Relaxed structures: Co3Au3Sn2

A uniaxial stress strained Co3Au3Sn2 along [010]. Positive strain is tensile. Indices refer to the conventional cell of the ordered crystal (Pm). The atoms and the rest of the lattice relaxed, so that the only stress is the imposed one.

Co3Au3Sn2 (Pm), -2% uniaxial strain along [010], spin-polarized, relaxed in PBEsol:
{"group": "Pm", "cell": {"a": 5.452, "b": 4.171, "c": 5.491, "beta": 91.49}, "sites": [["Au", "1a", 0.2839, 0, 0.4624], ["Au", "1a", 0.9011, 0, 0.8004], ["Au", "1b", 0.089, 0.5, 0.2034], ["Co", "1a", 0.7866, 0, 0.2733], ["Co", "1b", 0.2258, 0.5, 0.7425], ["Co", "1b", 0.6605, 0.5, 0.0134], ["Sn", "1a", 0.3957, 0, 0.9774], ["Sn", "1b", 0.6575, 0.5, 0.5272]]}

Co3Au3Sn2 (Pm), -1% uniaxial strain along [010], spin-polarized, relaxed in PBEsol:
{"group": "Pm", "cell": {"a": 5.385, "b": 4.214, "c": 10.986, "beta": 91.39}, "sites": [["Au", "1a", 0.102, 0, 0.0995], ["Au", "1a", 0.1021, 0, 0.5997], ["Au", "1a", 0.7151, 0, 0.7686], ["Au", "1a", 0.7152, 0, 0.2686], ["Au", "1b", 0.9059, 0.5, 0.8985], ["Au", "1b", 0.906, 0.5, 0.3985], ["Co", "1a", 0.2127, 0, 0.8625], ["Co", "1a", 0.2128, 0, 0.3626], ["Co", "1b", 0.3426, 0.5, 0.9922], ["Co", "1b", 0.3426, 0.5, 0.4922], ["Co", "1b", 0.7767, 0.5, 0.1302], ["Co", "1b", 0.777, 0.5, 0.6302], ["Sn", "1a", 0.6059, 0, 0.0119], ["Sn", "1a", 0.6061, 0, 0.5119], ["Sn", "1b", 0.3386, 0.5, 0.2365], ["Sn", "1b", 0.3388, 0.5, 0.7366]]}

Co3Au3Sn2 (Pm), +1% uniaxial strain along [010], spin-polarized, relaxed in PBEsol:
{"group": "Pm", "cell": {"a": 5.284, "b": 4.299, "c": 5.486, "beta": 91.37}, "sites": [["Au", "1a", 0.2863, 0, 0.4653], ["Au", "1a", 0.8923, 0, 0.7996], ["Au", "1b", 0.1023, 0.5, 0.2046], ["Co", "1a", 0.7886, 0, 0.2759], ["Co", "1b", 0.2195, 0.5, 0.7373], ["Co", "1b", 0.6535, 0.5, 0.0164], ["Sn", "1a", 0.3913, 0, 0.9767], ["Sn", "1b", 0.6662, 0.5, 0.5241]]}

Co3Au3Sn2 (Pm), +2% uniaxial strain along [010], spin-polarized, relaxed in PBEsol:
{"group": "Pm", "cell": {"a": 5.24, "b": 4.341, "c": 5.482, "beta": 91.41}, "sites": [["Au", "1a", 0.287, 0, 0.467], ["Au", "1a", 0.8896, 0, 0.7984], ["Au", "1b", 0.106, 0.5, 0.2058], ["Co", "1a", 0.7893, 0, 0.2759], ["Co", "1b", 0.2182, 0.5, 0.737], ["Co", "1b", 0.6522, 0.5, 0.0157], ["Sn", "1a", 0.3896, 0, 0.9778], ["Sn", "1b", 0.6681, 0.5, 0.5223]]}

Co3Au3Sn2 (Pm), +2% uniaxial strain along [010], other dimensions held, spin-polarized, relaxed in PBEsol:
{"group": "Pm", "cell": {"a": 5.331, "b": 4.341, "c": 5.49, "beta": 91.37}, "sites": [["Au", "1a", 0.2832, 0, 0.4653], ["Au", "1a", 0.8934, 0, 0.7994], ["Au", "1b", 0.0993, 0.5, 0.2065], ["Co", "1a", 0.7875, 0, 0.2749], ["Co", "1b", 0.2254, 0.5, 0.7401], ["Co", "1b", 0.6536, 0.5, 0.014], ["Sn", "1a", 0.3922, 0, 0.9774], ["Sn", "1b", 0.6653, 0.5, 0.5225]]}
